Relaxed structures: MgZnO2

A uniaxial stress strained MgZnO2 along [0001]. Positive strain is tensile. The atoms and the rest of the lattice relaxed, so that the only stress is the imposed one.

MgZnO2 (P3m1), -1% uniaxial strain along [0001], relaxed in PBEsol (VASP):
{"group": "P3m1", "cell": {"a": 3.278, "c": 5.079}, "sites": [["Mg", "1a", 0, 0, 0.4916], ["O", "1a", 0, 0, 0.8829], ["O", "1c", "2/3", "1/3", 0.388], ["Zn", "1c", "2/3", "1/3", 0.9982]]}

MgZnO2 (P3m1), -2% uniaxial strain along [0001], relaxed in PBEsol (VASP):
{"group": "P3m1", "cell": {"a": 3.289, "c": 5.027}, "sites": [["Mg", "1a", 0, 0, 0.4897], ["O", "1a", 0, 0, 0.8849], ["O", "1c", "2/3", "1/3", 0.39], ["Zn", "1c", "2/3", "1/3", 0.9961]]}

MgZnO2 (P3m1), -3% uniaxial strain along [0001], relaxed in PBEsol (VASP):
{"group": "P3m1", "cell": {"a": 3.3, "c": 4.976}, "sites": [["Mg", "1a", 0, 0, 0.4876], ["O", "1a", 0, 0, 0.8871], ["O", "1c", "2/3", "1/3", 0.3921], ["Zn", "1c", "2/3", "1/3", 0.9938]]}

MgZnO2 (P3m1), -3% uniaxial strain along [0001], other dimensions held, relaxed in PBEsol (VASP):
{"group": "P3m1", "cell": {"a": 3.267, "c": 4.976}, "sites": [["Mg", "1a", 0, 0, 0.4889], ["O", "1a", 0, 0, 0.8854], ["O", "1c", "2/3", "1/3", 0.3912], ["Zn", "1c", "2/3", "1/3", 0.9951]]}
